Relaxed structures: RuB2

In RuB2, every Ru atom was replaced by Fe, Co or Rh. Each began in the structure of RuB2, and the atoms and the lattice relaxed within its symmetry.

RuB2 (Pmmn), relaxed in r2SCAN (VASP):
{"group": "Pmmn", "origin": 2, "cell": {"a": 2.873, "b": 4.645, "c": 4.038}, "sites": [["B", "4e", 0.25, 0.0536, 0.6373], ["Ru", "2a", 0.25, 0.25, 0.1531]]}

RuB2 (Pmmn), relaxed in SG4 (VASP):
{"group": "Pmmn", "origin": 2, "cell": {"a": 2.846, "b": 4.619, "c": 4.022}, "sites": [["B", "4e", 0.25, 0.0536, 0.6371], ["Ru", "2a", 0.25, 0.25, 0.1504]]}

FeB2 (Pmmn), relaxed in r2SCAN (VASP):
{"group": "Pmmn", "origin": 2, "cell": {"a": 2.767, "b": 4.392, "c": 3.742}, "sites": [["B", "4e", 0.25, 0.0461, 0.6443], ["Fe", "2a", 0.25, 0.25, 0.1519]]}

FeB2 (Pmmn), relaxed in PBEsol (GPAW):
{"group": "Pmmn", "origin": 2, "cell": {"a": 2.757, "b": 4.386, "c": 3.744}, "sites": [["B", "4e", 0.25, 0.0464, 0.644], ["Fe", "2a", 0.25, 0.25, 0.1499]]}

FeB2 (Pmmn), relaxed in SG4 (VASP):
{"group": "Pmmn", "origin": 2, "cell": {"a": 2.748, "b": 4.373, "c": 3.737}, "sites": [["B", "4e", 0.25, 0.0461, 0.6444], ["Fe", "2a", 0.25, 0.25, 0.1495]]}

CoB2 (Pmmn), unstable to distortion according to a learned potential, relaxed in r2SCAN (VASP):
{"group": "Pmmn", "origin": 2, "cell": {"a": 2.874, "b": 4.348, "c": 3.702}, "sites": [["B", "4e", 0.25, 0.0459, 0.6466], ["Co", "2a", 0.25, 0.25, 0.1557]]}

CoB2 (Pmmn), unstable to distortion according to a learned potential, relaxed in SG4 (VASP):
{"group": "Pmmn", "origin": 2, "cell": {"a": 2.839, "b": 4.335, "c": 3.703}, "sites": [["B", "4e", 0.25, 0.0459, 0.6468], ["Co", "2a", 0.25, 0.25, 0.153]]}

RhB2 (Pmmn), relaxed in r2SCAN (VASP):
{"group": "Pmmn", "origin": 2, "cell": {"a": 2.987, "b": 4.605, "c": 4.014}, "sites": [["B", "4e", 0.25, 0.056, 0.6403], ["Rh", "2a", 0.25, 0.25, 0.1559]]}

RhB2 (Pmmn), relaxed in PBEsol (GPAW):
{"group": "Pmmn", "origin": 2, "cell": {"a": 2.967, "b": 4.596, "c": 4.006}, "sites": [["B", "4e", 0.25, 0.0555, 0.6402], ["Rh", "2a", 0.25, 0.25, 0.1543]]}

RhB2 (Pmmn), relaxed in SG4 (VASP):
{"group": "Pmmn", "origin": 2, "cell": {"a": 2.948, "b": 4.588, "c": 3.998}, "sites": [["B", "4e", 0.25, 0.0554, 0.6397], ["Rh", "2a", 0.25, 0.25, 0.1529]]}

FeB2 (Pmmn), held on the lattice of RuB2, relaxed in r2SCAN (VASP):
{"group": "Pmmn", "origin": 2, "cell": {"a": 2.873, "b": 4.644, "c": 4.038}, "sites": [["B", "4e", 0.25, 0.0499, 0.6396], ["Fe", "2a", 0.25, 0.25, 0.1697]]}

FeB2 (Pmmn), held on the lattice of RuB2, relaxed in SG4 (VASP):
{"group": "Pmmn", "origin": 2, "cell": {"a": 2.846, "b": 4.619, "c": 4.022}, "sites": [["B", "4e", 0.25, 0.0497, 0.6407], ["Fe", "2a", 0.25, 0.25, 0.164]]}
